Hexagonal NbMoCN from first principles

The starting structure is that of MoN (P6_3/mmc), with 1/2 of the N replaced by C and 1/2 of the Mo replaced by Nb in one ordered arrangement.

We optimised the atoms and lattice with plane-wave PBE in Quantum ESPRESSO, keeping the symmetry. For comparison we relaxed it with the machine-learned potential PET-MAD-S 1.6.

Computing times, on virtual CPUs of a shared server
Method | k-points | One run
PBE (Quantum ESPRESSO) | 15×15×3 | 84 s on 2 CPUs
PET-MAD-S 1.6 | n/a | under 1 s on 1 CPU
One run is the wall time to compute the 8-atom cell from scratch, at fixed geometry with those k-points, plus any analysis of its bands, orbitals and charges, which differs between methods.

The density of states is a broadened average over interpolated bands, and can be 20% or more from the value at the Fermi level itself. The formation energy's elemental references include diamond-cubic C.

data_NbMoCN
_symmetry_space_group_name_H-M 'P63mc'
_symmetry_Int_Tables_number 186
_cell_length_a 2.927
_cell_length_b 2.927
_cell_length_c 11.538
_cell_angle_alpha 90
_cell_angle_beta 90
_cell_angle_gamma 120
loop_
_atom_site_label
_atom_site_fract_x
_atom_site_fract_y
_atom_site_fract_z
C1 0.3333 0.6667 0.3674
N1 0.3333 0.6667 0.132
Nb1 0 0 0.4996
Mo1 0 0 0.251

Property | PBE | PET-MAD-S 1.6
Formation energy (eV/atom) | −0.534 | −0.571
Volume per atom (Å³) | 10.70 | 10.76
Bulk modulus (GPa) | n/a | 272
Density of states at E_F (states/eV per atom) | 0.28 | n/a
Highest phonon at Γ (cm⁻¹) | 664 | 645

It has no band gap in PBE, and the states at the Fermi level are mainly Nb d and Mo d.

At 0 K, PBE finds no imaginary vibration at the zone centre.